Relaxed structures: Sc2BiTe

One point defect at a time was put into Sc2BiTe: Te vacancy; Bi vacancy. The perfect cell has 28 atoms. Its lattice was held, and the atoms relaxed.

A neutral Te vacancy in Sc2BiTe (R-3m), 28-atom cell, relaxed in r2SCAN (VASP):
{"group": "R-3", "cell": {"a": 11.147, "c": 20.628}, "sites": [["Bi", "3b", 0, 0, 0.5], ["Bi", "18f", 0.0454, 0.8084, 0.1664], ["Sc", "6c", 0, 0, 0.2501], ["Sc", "18f", 0.0455, 0.8082, 0.9163], ["Sc", "18f", 0.0482, 0.8097, 0.4174], ["Te", "18f", 0.0488, 0.8091, 0.6667]]}

A neutral Te vacancy in Sc2BiTe (R-3m), 28-atom cell, relaxed in PBEsol (VASP):
{"group": "R-3", "cell": {"a": 10.994, "c": 20.351}, "sites": [["Bi", "3b", 0, 0, 0.5], ["Bi", "18f", 0.0448, 0.8072, 0.167], ["Sc", "6c", 0, 0, 0.251], ["Sc", "18f", 0.0446, 0.8098, 0.9175], ["Sc", "18f", 0.0477, 0.8096, 0.4161], ["Te", "18f", 0.0489, 0.8091, 0.6668]]}

A neutral Bi vacancy in Sc2BiTe (R-3m), 28-atom cell, relaxed in r2SCAN (VASP):
{"group": "R-3", "cell": {"a": 11.147, "c": 20.628}, "sites": [["Bi", "18f", 0.0517, 0.8093, 0.6667], ["Sc", "6c", 0, 0, 0.2523], ["Sc", "18f", 0.0453, 0.8087, 0.9153], ["Sc", "18f", 0.05, 0.81, 0.4153], ["Te", "3b", 0, 0, 0.5], ["Te", "18f", 0.0454, 0.8077, 0.1669]]}

A neutral Bi vacancy in Sc2BiTe (R-3m), 28-atom cell, relaxed in PBEsol (VASP):
{"group": "R-3", "cell": {"a": 10.994, "c": 20.351}, "sites": [["Bi", "18f", 0.0516, 0.8098, 0.667], ["Sc", "6c", 0, 0, 0.2501], ["Sc", "18f", 0.0437, 0.81, 0.9151], ["Sc", "18f", 0.0496, 0.8101, 0.4162], ["Te", "3b", 0, 0, 0.5], ["Te", "18f", 0.0443, 0.8056, 0.1673]]}
